Relaxed structures: GaN

In GaN, one Ga atom in 16 was replaced by Rh, W or Ir. All runs used one cell of 32 atoms, in which the atoms and the lattice relaxed.

GaN (F-43m), relaxed in GAM (VASP):
{"group": "F-43m", "cell": {"a": 4.598}, "sites": [["Ga", "4a", 0, 0, 0], ["N", "4c", 0.25, 0.25, 0.25]]}

Rh substituting for Ga in GaN (F-43m), 1 in 16, spin-polarized, relaxed in r2SCAN (our DFT code):
{"group": "I-43m", "cell": {"a": 9.03}, "sites": [["Ga", "6b", 0, 0, 0.5], ["Ga", "24g", 0.0008, 0.2512, 0.7488], ["N", "8c", 0.1316, 0.1316, 0.1316], ["N", "24g", 0.1243, 0.1243, 0.625], ["Rh", "2a", 0, 0, 0]]}

Rh substituting for Ga in GaN (F-43m), 1 in 16, spin-polarized, relaxed in PBEsol (our DFT code):
{"group": "I-43m", "cell": {"a": 9.025}, "sites": [["Ga", "6b", 0, 0, 0.5], ["Ga", "24g", 0.001, 0.2509, 0.7491], ["N", "8c", 0.1304, 0.1304, 0.1304], ["N", "24g", 0.1245, 0.1245, 0.6249], ["Rh", "2a", 0, 0, 0]]}

Rh substituting for Ga in GaN (F-43m), 1 in 16, spin-polarized, relaxed in GAM (VASP):
{"group": "I-43m", "cell": {"a": 9.23}, "sites": [["Ga", "6b", 0, 0, 0.5], ["Ga", "24g", 0.0007, 0.251, 0.749], ["N", "8c", 0.1312, 0.1312, 0.1312], ["N", "24g", 0.1244, 0.1244, 0.625], ["Rh", "2a", 0, 0, 0]]}

Rh substituting for Ga in GaN (F-43m), 1 in 16, spin-polarized, relaxed in r2SCAN+rVV10 (our DFT code):
{"group": "I-43m", "cell": {"a": 9.01}, "sites": [["Ga", "6b", 0, 0, 0.5], ["Ga", "24g", 0.0008, 0.2512, 0.7488], ["N", "8c", 0.1316, 0.1316, 0.1316], ["N", "24g", 0.1243, 0.1243, 0.625], ["Rh", "2a", 0, 0, 0]]}

W substituting for Ga in GaN (F-43m), 1 in 16, spin-polarized, relaxed in r2SCAN (our DFT code):
{"group": "I-43m", "cell": {"a": 9.06}, "sites": [["Ga", "6b", 0, 0, 0.5], ["Ga", "24g", 0.0013, 0.2524, 0.7476], ["N", "8c", 0.1281, 0.1281, 0.1281], ["N", "24g", 0.1244, 0.1244, 0.625], ["W", "2a", 0, 0, 0]]}

W substituting for Ga in GaN (F-43m), 1 in 16, spin-polarized, relaxed in PBEsol (our DFT code):
{"group": "I-43m", "cell": {"a": 9.057}, "sites": [["Ga", "6b", 0, 0, 0.5], ["Ga", "24g", 0.0014, 0.2523, 0.7477], ["N", "8c", 0.1271, 0.1271, 0.1271], ["N", "24g", 0.1245, 0.1245, 0.625], ["W", "2a", 0, 0, 0]]}

W substituting for Ga in GaN (F-43m), 1 in 16, spin-polarized, relaxed in GAM (VASP):
{"group": "I-43m", "cell": {"a": 9.281}, "sites": [["Ga", "6b", 0, 0, 0.5], ["Ga", "24g", 0.0019, 0.2525, 0.7475], ["N", "8c", 0.1244, 0.1244, 0.1244], ["N", "24g", 0.1249, 0.1249, 0.6249], ["W", "2a", 0, 0, 0]]}

W substituting for Ga in GaN (F-43m), 1 in 16, spin-polarized, relaxed in r2SCAN+rVV10 (our DFT code):
{"group": "I-43m", "cell": {"a": 9.04}, "sites": [["Ga", "6b", 0, 0, 0.5], ["Ga", "24g", 0.0013, 0.2524, 0.7476], ["N", "8c", 0.1282, 0.1282, 0.1282], ["N", "24g", 0.1244, 0.1244, 0.625], ["W", "2a", 0, 0, 0]]}

Ir substituting for Ga in GaN (F-43m), 1 in 16, spin-polarized, relaxed in r2SCAN (our DFT code):
{"group": "I-43m", "cell": {"a": 9.035}, "sites": [["Ga", "6b", 0, 0, 0.5], ["Ga", "24g", 0.001, 0.2514, 0.7486], ["Ir", "2a", 0, 0, 0], ["N", "8c", 0.1318, 0.1318, 0.1318], ["N", "24g", 0.1243, 0.1243, 0.6249]]}

Ir substituting for Ga in GaN (F-43m), 1 in 16, spin-polarized, relaxed in PBEsol (our DFT code):
{"group": "I-43m", "cell": {"a": 9.031}, "sites": [["Ga", "6b", 0, 0, 0.5], ["Ga", "24g", 0.0013, 0.2512, 0.7488], ["Ir", "2a", 0, 0, 0], ["N", "8c", 0.1305, 0.1305, 0.1305], ["N", "24g", 0.1244, 0.1244, 0.6248]]}

Ir substituting for Ga in GaN (F-43m), 1 in 16, spin-polarized, relaxed in GAM (VASP):
{"group": "I-43m", "cell": {"a": 9.232}, "sites": [["Ga", "6b", 0, 0, 0.5], ["Ga", "24g", 0.001, 0.2511, 0.7489], ["Ir", "2a", 0, 0, 0], ["N", "8c", 0.13, 0.13, 0.13], ["N", "24g", 0.1245, 0.1245, 0.6249]]}

Ir substituting for Ga in GaN (F-43m), 1 in 16, spin-polarized, relaxed in r2SCAN+rVV10 (our DFT code):
{"group": "I-43m", "cell": {"a": 9.015}, "sites": [["Ga", "6b", 0, 0, 0.5], ["Ga", "24g", 0.0011, 0.2514, 0.7486], ["Ir", "2a", 0, 0, 0], ["N", "8c", 0.1318, 0.1318, 0.1318], ["N", "24g", 0.1243, 0.1243, 0.6249]]}
